Crystal record: Nb3Hf2VGeSi2 (Amm2)

Nb3Hf2VGeSi2 was derived from Zr3Ti3GeSi2 (P-62m) by replacing Ti by Hf, then replacing Zr by Nb, then replacing 33.3% of the Hf by V in an ordered pattern.

r2SCAN: meta-GGA DFT (VASP), gave the structure
PBEsol: plane-wave DFT (VASP), relaxed for itself
SevenNet-l3i5: machine-learned potential, relaxed for itself

Computing times, on virtual CPUs of a shared Intel Xeon server
Method | k-points | One run
r2SCAN (VASP) | 6×6×10 | not given
r2SCAN (GPAW) | 6×6×10 | 4.7 min on 8 CPUs
PBEsol (VASP) | 6×6×10 | not given
SevenNet-l3i5 | n/a | under 1 s on 1 CPU
PBEsol+DMFT (w2dynamics) | 10×6×6 | not given
One run is the wall time to compute the 9-atom cell from scratch, at fixed geometry with those k-points, plus any analysis of its bands, orbitals and charges, which differs between methods. DMFT's k-points and times are for primitive cells, which can have fewer atoms, and one run covers its bands and all the iterations of its loop.

The density of states is a broadened average over interpolated bands, and can be 20% or more from the value at the Fermi level itself.

Method | Formation energy (eV/atom) | Volume per atom (Å³) | Bulk modulus (GPa) | Density of states within 0.4 eV of E_F (states/eV per atom)
r2SCAN | −0.538 | 16.88 | n/a | 0.61
PBEsol | −0.536 | 16.55 | n/a | 0.66
SevenNet-l3i5 | −0.517 | 17.20 | 152 | n/a

It has no band gap in r2SCAN, and the states at the Fermi level are mainly V d, Nb d and Hf d. Dynamical mean-field theory (PBEsol+DMFT in w2dynamics; U = 3 eV and J = 0.48 eV on Nb d; U = 4.9 eV and J = 0.64 eV on V d) describes the paramagnet at 600 K. Such results depend on U and J. The paramagnet is a Fermi liquid. It has a mass enhancement of 1.2 and no large unscreened d moment.

At 0 K, SevenNet-l3i5 finds a vibration that is very soft or unstable. Its r2SCAN energy of mixing from Nb3Hf3GeSi2 and Nb3V3GeSi2 in the P-62m structure is +29 meV/atom.

The crystal is orthorhombic (Amm2). Its primitive cell in JSON:
{"lattice_angstrom": [[7.0453, 0.0, 0.0], [-3.5227, 6.1361, 0.0], [0.0, 0.0, 3.5145]], "species": ["Si", "Si", "V", "Hf", "Hf", "Ge", "Nb", "Nb", "Nb"], "fractional": [[0.3452, 0.6641, 0.5], [0.6811, 0.3359, 0.5], [0.7167, 0.0, 0.5], [0.2562, 0.2496, 0.5], [0.0066, 0.7504, 0.5], [0.9514, 0.0, 0.0], [0.4389, 0.0, 0.0], [0.5915, 0.579, 0.0], [0.0125, 0.421, 0.0]]}